Hexagonal SmY from first principles

This crystal was modelled from SmNd (P63/mmc; itself made from Nd by substitution) by replacing Nd by Y.

Method
PBEsol: plane-wave DFT (our DFT code), gave the structure
MACE-MPA-0: machine-learned potential, relaxed for itself
PW91: all-electron DFT (FLEUR), at the PBEsol geometry

Computing times, on virtual CPUs of a shared Intel Xeon (Granite Rapids) server
Method | k-points | One run
PBEsol (our DFT code) | 11×11×3 | 80 s on 1 CPU
PW91 (FLEUR) | 11×11×3 | not given
MACE-MPA-0 | n/a | under 1 s on 1 CPU
One run is the wall time to compute the 4-atom cell from scratch, at fixed geometry with those k-points, plus any analysis of its bands, orbitals and charges, which differs between methods.

The density of states is a broadened average over interpolated bands, and can be 20% or more from the value at the Fermi level itself. PBEsol: Without U the 4f levels lie too near the Fermi level. PW91: The open 4f shell is treated as ordinary bands, which puts it at or too near the Fermi level, so gaps aren't realistic. Bulk SmY was computed with parallel spins. At its relaxed geometry under PBEsol, the lower of two antiparallel starts ends about 20 meV per magnetic atom lower, so the moment, gap and stability given are not the ground state's.

Structure
{"space_group": "P63/mmc (No. 194)", "abc_angstrom": [3.573, 3.573, 11.646], "angles": [90, 90, 120], "sites": [["Y", "2c", 0.3333, 0.6667, 0.25], ["Sm", "2a", 0, 0, 0]]}

Properties
Property | Method and value
Formation energy (eV/atom) | PBEsol gives 0.017, MACE-MPA-0 gives −0.008
Spin moment per atom (μB) | PBEsol gives 3.34, PW91 gives 3.31
Volume per atom (Å³) | PBEsol gives 32.18, MACE-MPA-0 gives 33.02
Bulk modulus (GPa) | PBEsol gives 29, MACE-MPA-0 gives 41
Density of states at E_F (states/eV per atom) | PBEsol gives 4.39, PW91 gives 3.92
Shear modulus (GPa) | PBEsol gives 18, MACE-MPA-0 gives 25

It has no band gap in PBEsol, and the states at the Fermi level are mainly Sm f.

Stability
At 0 K, PBEsol finds no imaginary vibration at the zone centre.